Relaxed structures: Cu3In

In Cu3In at 2 GPa, every In atom was replaced by Mg or Al. Each began in the structure of Cu3In, and the atoms and the lattice relaxed at 2 GPa within its symmetry.

Cu3In (P-3m1), at 2 GPa, relaxed in LDA (Quantum ESPRESSO):
{"group": "P-3m1", "cell": {"a": 2.769, "c": 8.111}, "sites": [["Cu", "1a", 0, 0, 0], ["Cu", "2d", "1/3", "2/3", 0.2273], ["In", "1b", 0, 0, 0.5]]}

Cu3Mg (P-3m1), at 2 GPa, relaxed in LDA (Quantum ESPRESSO):
{"group": "P-3m1", "cell": {"a": 2.642, "c": 8.144}, "sites": [["Cu", "1a", 0, 0, 0], ["Cu", "2d", "1/3", "2/3", 0.2369], ["Mg", "1b", 0, 0, 0.5]]}

Cu3Al (P-3m1), at 2 GPa, relaxed in LDA (Quantum ESPRESSO):
{"group": "P-3m1", "cell": {"a": 2.588, "c": 8.018}, "sites": [["Al", "1b", 0, 0, 0.5], ["Cu", "1a", 0, 0, 0], ["Cu", "2d", "1/3", "2/3", 0.2465]]}
